Relaxed structures: HfN

Films of HfN with (10-10) faces were cut to different thicknesses. Each has the bulk's composition, and bare surfaces. The in-plane lattice was held at the bulk's, and all atoms relaxed.

The (10-10) surface of HfN (P63/mmc), 8.1 Å film, relaxed in PBEsol (VASP):
12
Lattice="3.1196 0 0 0 5.379 0 0 0 20.2045" pbc="T T F"
Hf 0 1.345 6.714
N 1.56 0 7.37
N 1.56 2.69 7.37
Hf 0 4.034 8.202
Hf 1.56 1.345 9.236
N 0 0 10.102
N 0 2.689 10.102
Hf 1.56 4.034 10.969
Hf 0 1.345 12.003
N 1.56 0 12.835
N 1.56 2.689 12.835
Hf 0 4.034 13.49
